Relaxed structures: Ag2InGaTe4

One point defect at a time was put into Ag2InGaTe4: Ag-on-Ga antisite; Ga-on-Ag antisite; Te vacancy. The perfect cell has 32 atoms. Its lattice was held, and the atoms relaxed.

Ag2InGaTe4 (I-42m), relaxed in r2SCAN+D3(BJ):
{"group": "I-42m", "cell": {"a": 6.252, "c": 12.993}, "sites": [["Ag", "4d", 0, 0.5, 0.25], ["Ga", "2b", 0, 0, 0.5], ["In", "2a", 0, 0, 0], ["Te", "8i", 0.2372, 0.2372, 0.3765]]}

A neutral Ag-on-Ga antisite in Ag2InGaTe4 (I-42m), 32-atom cell, relaxed in r2SCAN:
{"group": "I-4m2", "cell": {"a": 8.89, "c": 26.18}, "sites": [["Ag", "2b", 0, 0, 0.5], ["Ag", "16j", 0.2444, 0.248, 0.1248], ["Ga", "2a", 0, 0, 0], ["Ga", "2c", 0, 0.5, 0.25], ["Ga", "2d", 0, 0.5, 0.75], ["In", "4e", 0, 0, 0.2542], ["In", "4f", 0, 0.5, 0.0057], ["Te", "8i", 0, 0.2407, 0.9397], ["Te", "8i", 0, 0.2409, 0.435], ["Te", "8i", 0, 0.2578, 0.1904], ["Te", "8i", 0, 0.2669, 0.6863]]}

A neutral Ag-on-Ga antisite in Ag2InGaTe4 (I-42m), 32-atom cell, relaxed in PBEsol:
{"group": "I-4m2", "cell": {"a": 8.867, "c": 25.564}, "sites": [["Ag", "2b", 0, 0, 0.5], ["Ag", "16j", 0.2453, 0.2488, 0.1248], ["Ga", "2a", 0, 0, 0], ["Ga", "2c", 0, 0.5, 0.25], ["Ga", "2d", 0, 0.5, 0.75], ["In", "4e", 0, 0, 0.2538], ["In", "4f", 0, 0.5, 0.0052], ["Te", "8i", 0, 0.2395, 0.4348], ["Te", "8i", 0, 0.2406, 0.9383], ["Te", "8i", 0, 0.258, 0.1888], ["Te", "8i", 0, 0.2662, 0.685]]}

A neutral Ag-on-Ga antisite in Ag2InGaTe4 (I-42m), 32-atom cell, relaxed in r2SCAN+D3(BJ):
{"group": "I-4m2", "cell": {"a": 8.842, "c": 25.986}, "sites": [["Ag", "2b", 0, 0, 0.5], ["Ag", "16j", 0.2441, 0.2476, 0.1248], ["Ga", "2a", 0, 0, 0], ["Ga", "2c", 0, 0.5, 0.25], ["Ga", "2d", 0, 0.5, 0.75], ["In", "4e", 0, 0, 0.2545], ["In", "4f", 0, 0.5, 0.0057], ["Te", "8i", 0, 0.2406, 0.4348], ["Te", "8i", 0, 0.2408, 0.9396], ["Te", "8i", 0, 0.2575, 0.1904], ["Te", "8i", 0, 0.2673, 0.686]]}

A neutral Ga-on-Ag antisite in Ag2InGaTe4 (I-42m), 32-atom cell, relaxed in r2SCAN:
{"group": "I-4", "cell": {"a": 8.89, "c": 26.18}, "sites": [["Ag", "2a", 0, 0, 0], ["Ag", "2b", 0, 0, 0.5], ["Ag", "2c", 0, 0.5, 0.25], ["Ag", "4e", 0, 0, 0.25], ["Ag", "4f", 0, 0.5, 0.0029], ["Ga", "2d", 0, 0.5, 0.75], ["Ga", "8g", 0.2457, 0.7542, 0.8754], ["In", "8g", 0.2425, 0.7513, 0.1235], ["Te", "8g", 0.0103, 0.2544, 0.6876], ["Te", "8g", 0.013, 0.7476, 0.9378], ["Te", "8g", 0.0141, 0.25, 0.1875], ["Te", "8g", 0.0155, 0.7531, 0.4358]]}

A neutral Ga-on-Ag antisite in Ag2InGaTe4 (I-42m), 32-atom cell, relaxed in PBEsol:
{"group": "I-4", "cell": {"a": 8.867, "c": 25.564}, "sites": [["Ag", "2a", 0, 0, 0], ["Ag", "2b", 0, 0, 0.5], ["Ag", "2c", 0, 0.5, 0.25], ["Ag", "4e", 0, 0, 0.2495], ["Ag", "4f", 0, 0.5, 0.0042], ["Ga", "2d", 0, 0.5, 0.75], ["Ga", "8g", 0.244, 0.7548, 0.8754], ["In", "8g", 0.2422, 0.7522, 0.123], ["Te", "8g", 0.0104, 0.2534, 0.6886], ["Te", "8g", 0.0135, 0.7466, 0.9399], ["Te", "8g", 0.0137, 0.2504, 0.1887], ["Te", "8g", 0.0166, 0.7544, 0.4366]]}

A neutral Ga-on-Ag antisite in Ag2InGaTe4 (I-42m), 32-atom cell, relaxed in r2SCAN+D3(BJ):
{"group": "I-4", "cell": {"a": 8.842, "c": 25.986}, "sites": [["Ag", "2a", 0, 0, 0], ["Ag", "2b", 0, 0, 0.5], ["Ag", "2c", 0, 0.5, 0.25], ["Ag", "4e", 0, 0, 0.2504], ["Ag", "4f", 0, 0.5, 0.0032], ["Ga", "2d", 0, 0.5, 0.75], ["Ga", "8g", 0.2452, 0.754, 0.8753], ["In", "8g", 0.2421, 0.7513, 0.1233], ["Te", "8g", 0.0099, 0.2546, 0.6876], ["Te", "8g", 0.0131, 0.7473, 0.9381], ["Te", "8g", 0.0142, 0.2498, 0.1877], ["Te", "8g", 0.016, 0.7534, 0.4358]]}

A neutral Te vacancy in Ag2InGaTe4 (I-42m), 32-atom cell, relaxed in r2SCAN:
31
Lattice="-6.2858 -6.2858 0 -6.2858 6.2858 0 0 -6.2858 -13.0898" pbc="T T T"
In -6.28 -6.291 -13.028
In -6.253 -0.033 -13.043
Ga -9.307 -3.265 -12.908
Te -7.974 -7.971 -11.447
Te -4.6 -4.598 -11.447
Te -10.791 -4.87 -11.318
Te -7.702 -1.78 -11.318
Ag -6.186 -9.471 -9.92
Ag -3.1 -6.386 -9.92
Ag -9.74 -7.002 -9.354
Ag -5.569 -2.831 -9.354
Te -7.81 -4.762 -8.297
Te -4.862 -7.71 -8.199
Te -1.561 -4.725 -8.242
In -3.557 -2.728 -7.264
In -9.477 -3.094 -6.676
Ga -6.381 -6.19 -6.542
Ga -6.809 0.523 -6.166
Te -4.733 -4.615 -5.191
Te -1.67 -1.553 -5.191
Te -7.76 -1.542 -4.921
Te -4.743 1.474 -4.921
Ag -9.497 0.098 -3.408
Ag -6.384 3.211 -3.408
Ag -6.108 -3.232 -3.219
Ag -3.053 -0.178 -3.219
Te -10.938 -1.634 -1.695
Te -7.9 -4.672 -1.621
Te -7.912 1.626 -1.616
Te -4.554 -1.731 -1.425
Ga -9.426 -3.146 -0.054

A neutral Te vacancy in Ag2InGaTe4 (I-42m), 32-atom cell, relaxed in PBEsol:
31
Lattice="-6.2701 -6.2701 0 -6.2701 6.2701 0 0 -6.2701 -12.7818" pbc="T T T"
In -6.261 -6.28 -12.717
In -6.235 -0.035 -12.742
Ga -9.266 -3.274 -12.582
Te -7.949 -7.96 -11.14
Te -4.58 -4.591 -11.14
Te -10.775 -4.872 -10.994
Te -7.668 -1.766 -10.994
Ag -6.179 -9.459 -9.662
Ag -3.081 -6.361 -9.662
Ag -9.724 -6.928 -9.186
Ag -5.612 -2.817 -9.186
Te -7.777 -4.763 -8.149
Te -1.597 -4.673 -8.059
Te -4.843 -7.698 -8.03
In -3.593 -2.678 -7.139
In -9.438 -3.102 -6.521
Ga -6.361 -6.18 -6.373
Ga -6.816 0.546 -5.982
Te -4.701 -4.596 -5.045
Te -1.674 -1.569 -5.045
Te -7.724 -1.564 -4.764
Te -4.706 1.454 -4.764
Ag -9.443 0.086 -3.354
Ag -6.356 3.173 -3.354
Ag -6.096 -3.218 -3.137
Ag -3.052 -0.175 -3.137
Te -10.92 -1.62 -1.716
Te -7.88 -4.66 -1.622
Te -7.886 1.616 -1.619
Te -4.532 -1.739 -1.409
Ga -9.411 -3.129 -0.066

A neutral Te vacancy in Ag2InGaTe4 (I-42m), 32-atom cell, relaxed in r2SCAN+D3(BJ):
31
Lattice="-6.2519 -6.2519 0 -6.2519 6.2519 0 0 -6.2519 -12.9929" pbc="T T T"
In -6.22 -0.032 -12.95
In -6.245 -6.259 -12.924
Ga -9.245 -3.259 -12.801
Te -7.946 -7.913 -11.352
Te -4.591 -4.557 -11.352
Te -10.732 -4.852 -11.221
Te -7.652 -1.772 -11.221
Ag -6.161 -9.415 -9.859
Ag -3.088 -6.343 -9.859
Ag -9.72 -6.941 -9.26
Ag -5.563 -2.784 -9.26
Te -7.766 -4.738 -8.257
Te -1.562 -4.69 -8.186
Te -4.835 -7.668 -8.145
In -3.55 -2.702 -7.203
In -9.422 -3.082 -6.634
Ga -6.346 -6.157 -6.499
Ga -6.765 0.513 -6.131
Te -4.699 -4.592 -5.154
Te -1.66 -1.553 -5.154
Te -7.7 -1.551 -4.889
Te -4.701 1.448 -4.889
Ag -9.431 0.087 -3.397
Ag -6.339 3.179 -3.397
Ag -6.065 -3.217 -3.188
Ag -3.035 -0.187 -3.188
Te -10.88 -1.624 -1.698
Te -7.86 -4.643 -1.611
Te -7.864 1.612 -1.612
Te -4.522 -1.73 -1.4
Ga -9.382 -3.122 -0.052
